Relaxed structures: Nb2NiAl3

In Nb2NiAl3, every Ni atom was replaced by Co, Cu, Zn or Au. Each began in the structure of Nb2NiAl3, and the atoms and the lattice relaxed within its symmetry.

Nb2NiAl3 (R-3m), relaxed in N12 (VASP):
{"group": "R-3m", "cell": {"a": 5.067, "c": 11.673}, "sites": [["Al", "9d", 0, 0.5, 0.5], ["Nb", "6c", 0, 0, 0.3778], ["Ni", "3a", 0, 0, 0]]}

Nb2CoAl3 (R-3m), relaxed in N12 (VASP):
{"group": "R-3m", "cell": {"a": 5.062, "c": 11.627}, "sites": [["Al", "9d", 0, 0.5, 0.5], ["Co", "3a", 0, 0, 0], ["Nb", "6c", 0, 0, 0.3776]]}

Nb2CoAl3 (R-3m), relaxed in HSE06 (our DFT code):
{"group": "R-3m", "cell": {"a": 5.1, "c": 11.65}, "sites": [["Al", "9d", 0, 0.5, 0.5], ["Co", "3a", 0, 0, 0], ["Nb", "6c", 0, 0, 0.3784]]}

Nb2CuAl3 (R-3m), relaxed in N12 (VASP):
{"group": "R-3m", "cell": {"a": 5.082, "c": 11.819}, "sites": [["Al", "9d", 0, 0.5, 0.5], ["Cu", "3a", 0, 0, 0], ["Nb", "6c", 0, 0, 0.3775]]}

Nb2CuAl3 (R-3m), relaxed in HSE06 (our DFT code):
{"group": "R-3m", "cell": {"a": 5.125, "c": 11.911}, "sites": [["Al", "9d", 0, 0.5, 0.5], ["Cu", "3a", 0, 0, 0], ["Nb", "6c", 0, 0, 0.3787]]}

Nb2ZnAl3 (R-3m), relaxed in PBEsol (our DFT code):
{"group": "R-3m", "cell": {"a": 5.115, "c": 12.085}, "sites": [["Al", "9d", 0, 0.5, 0.5], ["Nb", "6c", 0, 0, 0.3768], ["Zn", "3a", 0, 0, 0]]}

Nb2ZnAl3 (R-3m), relaxed in N12 (VASP):
{"group": "R-3m", "cell": {"a": 5.089, "c": 12.044}, "sites": [["Al", "9d", 0, 0.5, 0.5], ["Nb", "6c", 0, 0, 0.3761], ["Zn", "3a", 0, 0, 0]]}

Nb2ZnAl3 (R-3m), relaxed in HSE06 (our DFT code):
{"group": "R-3m", "cell": {"a": 5.131, "c": 12.147}, "sites": [["Al", "9d", 0, 0.5, 0.5], ["Nb", "6c", 0, 0, 0.3771], ["Zn", "3a", 0, 0, 0]]}

Nb2AuAl3 (R-3m), relaxed in PBEsol (our DFT code):
{"group": "R-3m", "cell": {"a": 5.18, "c": 12.255}, "sites": [["Al", "9d", 0, 0.5, 0.5], ["Au", "3a", 0, 0, 0], ["Nb", "6c", 0, 0, 0.3814]]}

Nb2AuAl3 (R-3m), relaxed in N12 (VASP):
{"group": "R-3m", "cell": {"a": 5.177, "c": 12.111}, "sites": [["Al", "9d", 0, 0.5, 0.5], ["Au", "3a", 0, 0, 0], ["Nb", "6c", 0, 0, 0.379]]}

Nb2AuAl3 (R-3m), relaxed in HSE06 (our DFT code):
{"group": "R-3m", "cell": {"a": 5.195, "c": 12.269}, "sites": [["Al", "9d", 0, 0.5, 0.5], ["Au", "3a", 0, 0, 0], ["Nb", "6c", 0, 0, 0.3813]]}

Nb2AuAl3 (R-3m), held on the lattice of Nb2NiAl3, relaxed in r2SCAN (our DFT code):
{"group": "R-3m", "cell": {"a": 5.112, "c": 11.783}, "sites": [["Al", "9d", 0, 0.5, 0.5], ["Au", "3a", 0, 0, 0], ["Nb", "6c", 0, 0, 0.3802]]}

Nb2AuAl3 (R-3m), held on the lattice of Nb2NiAl3, relaxed in PBEsol (our DFT code):
{"group": "R-3m", "cell": {"a": 5.099, "c": 11.693}, "sites": [["Al", "9d", 0, 0.5, 0.5], ["Au", "3a", 0, 0, 0], ["Nb", "6c", 0, 0, 0.3803]]}

Nb2AuAl3 (R-3m), held on the lattice of Nb2NiAl3, relaxed in N12 (VASP):
{"group": "R-3m", "cell": {"a": 5.067, "c": 11.673}, "sites": [["Al", "9d", 0, 0.5, 0.5], ["Au", "3a", 0, 0, 0], ["Nb", "6c", 0, 0, 0.3789]]}

Nb2AuAl3 (R-3m), held on the lattice of Nb2NiAl3, relaxed in HSE06 (our DFT code):
{"group": "R-3m", "cell": {"a": 5.108, "c": 11.74}, "sites": [["Al", "9d", 0, 0.5, 0.5], ["Au", "3a", 0, 0, 0], ["Nb", "6c", 0, 0, 0.3805]]}
